Crystal record: Mg2Cu4SnSi (P-6m2)

Mg2Cu4SnSi was built from MgCu2Sn (P63/mmc; itself made from LiCu2Sn by substitution) by making a 1 + 1 superlattice of Sn and Si (0001) planes (on the ordered crystal's own axes).

Structure relaxed by PBE in the program GPAW. Relaxed separately: the machine-learned potential MACE-MPA-0.

Computing times, on virtual CPUs of a shared server
Method | k-points | One run
PBE (GPAW) | 9×9×5 | 2.2 min on 2 CPUs
SCAN (VASP) | 9×9×5 | not given
MACE-MPA-0 | n/a | under 1 s on 1 CPU
One run is the wall time to compute the 8-atom cell from scratch, at fixed geometry with those k-points, plus any analysis of its bands, orbitals and charges, which differs between methods.

A machine-learned potential finds that this structure, once disturbed, distorts and gains at least 62 meV per atom. The density of states is a broadened average over interpolated bands, and can be 20% or more from the value at the Fermi level itself.

Property | Method and value
Formation energy (eV/atom) | PBE gives −0.042, MACE-MPA-0 gives −0.057
Volume per atom (Å³) | PBE gives 15.74, MACE-MPA-0 gives 15.52
Density of states within 0.4 eV of E_F (states/eV per atom) | PBE gives 0.24

It has no band gap in PBE.

At 0 K, MACE-MPA-0 finds it unstable, with imaginary vibration at the zone centre (down to 47i cm⁻¹).

{"space_group": "P-6m2 (No. 187)", "abc_angstrom": [4.417, 4.417, 7.451], "angles": [90, 90, 120], "sites": [["Mg", "2g", 0, 0, 0.2763], ["Cu", "2h", 0.3333, 0.6667, 0.1722], ["Cu", "2i", 0.6667, 0.3333, 0.343], ["Si", "1d", 0.3333, 0.6667, 0.5], ["Sn", "1e", 0.6667, 0.3333, 0]]}